Relaxed structures: LiCaN

Films of LiCaN with (010) faces were cut to different thicknesses. Each has the bulk's composition, and bare surfaces. Indices refer to the conventional cell of the ordered crystal (Pnma). The in-plane lattice was held at the bulk's, and all atoms relaxed.

The (010) surface of LiCaN (Pnma), 3.6 Å film, relaxed in r2SCAN (VASP):
12
Lattice="8.4917 0 0 0 5.513 0 0 0 14.8149" pbc="T T F"
Li 4.126 0.268 6.372
Li 8.372 2.488 6.372
Ca 2.929 3.188 6.634
Ca 7.175 5.082 6.634
N 0.805 4.054 7
N 5.051 4.216 7
N 3.441 1.297 7.815
N 7.687 1.459 7.815
Ca 1.317 0.431 8.181
Ca 5.562 2.325 8.181
Li 0.12 3.025 8.443
Li 4.366 5.245 8.443

The (010) surface of LiCaN (Pnma), 3.6 Å film, relaxed in PBEsol (Quantum ESPRESSO):
12
Lattice="8.4035 0 0 0 5.4807 0 0 0 14.8149" pbc="T T F"
Li 4.089 0.27 6.372
Li 8.291 2.471 6.372
Ca 2.898 3.168 6.635
Ca 7.1 5.053 6.635
N 0.797 4.041 7.009
N 4.999 4.18 7.009
N 3.404 1.301 7.806
N 7.606 1.439 7.806
Ca 1.304 0.428 8.18
Ca 5.506 2.313 8.18
Li 0.112 3.01 8.443
Li 4.314 5.211 8.443

The (010) surface of LiCaN (Pnma), 5.4 Å film, relaxed in r2SCAN (VASP):
18
Lattice="8.4917 0 0 0 5.513 0 0 0 16.6298" pbc="T T F"
Li 3.936 0.349 6.505
Li 8.182 2.407 6.505
Ca 2.897 3.121 6.47
Ca 7.143 5.148 6.47
N 0.732 3.993 6.641
N 4.978 4.276 6.641
Ca 1.285 0.139 8.315
N 3.412 1.403 8.315
N 7.658 1.354 8.315
Ca 5.53 2.617 8.315
Li 0.455 3.08 8.315
Li 4.701 5.189 8.315
N 0.732 3.993 9.989
N 4.978 4.276 9.989
Li 3.936 0.349 10.124
Li 8.182 2.407 10.124
Ca 2.897 3.121 10.16
Ca 7.143 5.148 10.16

The (010) surface of LiCaN (Pnma), 5.4 Å film, relaxed in PBEsol (Quantum ESPRESSO):
18
Lattice="8.4035 0 0 0 5.4807 0 0 0 16.6298" pbc="T T F"
Li 3.901 0.357 6.515
Li 8.102 2.383 6.515
Ca 2.864 3.104 6.494
Ca 7.066 5.117 6.494
N 0.723 3.979 6.654
N 4.925 4.242 6.654
Ca 1.278 0.139 8.315
N 7.574 1.324 8.315
N 3.372 1.417 8.315
Ca 5.48 2.601 8.315
Li 0.445 3.076 8.315
Li 4.647 5.145 8.315
N 0.723 3.979 9.976
N 4.925 4.242 9.976
Li 3.901 0.357 10.115
Li 8.102 2.383 10.115
Ca 2.864 3.104 10.136
Ca 7.066 5.117 10.136

The (010) surface of LiCaN (Pnma), 7.3 Å film, relaxed in r2SCAN (VASP):
24
Lattice="8.4917 0 0 0 5.513 0 0 0 18.4447" pbc="T T F"
Ca 2.983 3.114 6.468
Ca 7.229 5.156 6.468
Li 4.074 0.318 6.576
Li 8.32 2.439 6.576
N 0.847 4.035 6.743
N 5.092 4.235 6.743
N 3.477 1.36 8.157
N 7.722 1.396 8.157
Ca 1.342 0.216 8.279
Ca 5.587 2.541 8.279
Li 0.501 3.216 8.445
Li 4.746 5.054 8.445
Li 3.745 0.459 9.999
Li 7.991 2.297 9.999
Ca 2.904 2.972 10.166
Ca 7.15 5.297 10.166
N 0.769 4.117 10.288
N 5.015 4.153 10.288
N 3.399 1.278 11.702
N 7.645 1.478 11.702
Li 0.172 3.074 11.869
Li 4.418 5.195 11.869
Ca 1.263 0.357 11.977
Ca 5.509 2.399 11.977

The (010) surface of LiCaN (Pnma), 7.3 Å film, relaxed in PBEsol (Quantum ESPRESSO):
24
Lattice="8.4035 0 0 0 5.4807 0 0 0 18.4447" pbc="T T F"
Ca 2.941 3.09 6.497
Ca 7.143 5.131 6.497
Li 3.999 0.308 6.585
Li 8.2 2.432 6.585
N 0.829 4.019 6.764
N 5.031 4.202 6.764
N 3.426 1.369 8.16
N 7.627 1.372 8.16
Ca 1.322 0.214 8.287
Ca 5.524 2.526 8.287
Li 0.511 3.188 8.45
Li 4.713 5.034 8.45
Li 3.69 0.447 9.995
Li 7.892 2.293 9.995
Ca 2.88 2.954 10.158
Ca 7.082 5.267 10.158
N 0.776 4.109 10.284
N 4.978 4.112 10.284
N 3.373 1.278 11.681
N 7.575 1.462 11.681
Ca 1.26 0.35 11.947
Ca 5.462 2.391 11.947
Li 0.203 3.049 11.86
Li 4.405 5.172 11.86
